Crystal record: MnFe3Ni3Co (Pmm2)

MnFe3Ni3Co was derived from MnFe6Co (Amm2; itself made from Fe by substitution) by making a 2 + 2 superlattice of Fe and Ni (001) planes (on the ordered crystal's own axes).

How was it computed?
The DFT code relaxed the cell in PBEsol, with the DFT code's soft PAW datasets, plane waves to 420 eV, Gaussian smearing of 0.1 eV. A copy was also relaxed with the machine-learned potential SevenNet-l3i5.

Computing times, on virtual CPUs of a shared Intel Xeon (Granite Rapids) server
Method | k-points | One run
PBEsol | 8×5×4 | 3.3 min on 12 CPUs
r2SCAN+rVV10 | 8×5×4 | 3.1 min on 6 CPUs
SevenNet-l3i5 | n/a | 1.4 s on 1 CPU
One run is the wall time to compute the 16-atom cell from scratch, at fixed geometry with those k-points, plus any analysis of its bands, orbitals and charges, which differs between methods.

The density of states is a broadened average over interpolated bands, and can be 20% or more from the value at the Fermi level itself. The formation energy's elemental references include antiferromagnetic fcc Mn. The spins were started parallel, and another order may lie lower.

Where are the atoms?
data_MnFe3Ni3Co
_symmetry_space_group_name_H-M 'Pmm2'
_symmetry_Int_Tables_number 25
_cell_length_a 4.013
_cell_length_b 8.038
_cell_length_c 5.434
_cell_angle_alpha 90
_cell_angle_beta 90
_cell_angle_gamma 90
loop_
_atom_site_label
_atom_site_fract_x
_atom_site_fract_y
_atom_site_fract_z
Mn1 0 0.5 0.0085
Mn2 0 0 0.5002
Ni1 0 0.2444 0.245
Fe1 0 0.2512 0.742
Fe2 0.5 0.2547 0.0055
Ni2 0.5 0.2474 0.5042
Ni3 0.5 0.5 0.2564
Fe3 0.5 0 0.7534
Ni4 0 0.5 0.5035
Fe4 0 0 0.9931
Co1 0.5 0 0.2454
Co2 0.5 0.5 0.7463

What is known of its stability?
At 0 K, SevenNet-l3i5 finds it unstable, with imaginary vibration at the zone centre (down to 87i cm⁻¹). In PBEsol it is unstable against its elements.

What does the calculation predict?
Formation energy (eV/atom): PBEsol gives 0.075, SevenNet-l3i5 gives 0.019
Spin moment per atom (μB): PBEsol gives 1.70
Volume per atom (Å³): PBEsol gives 10.96, SevenNet-l3i5 gives 11.19
Density of states within 0.4 eV of E_F (states/eV per atom): PBEsol gives 1.21

It has no band gap in PBEsol, and the states at the Fermi level are mainly Ni d and Fe d. r2SCAN+rVV10 in a DFT program disagrees on the density of states within 0.4 eV of E_F, giving 0.81 states/eV per atom.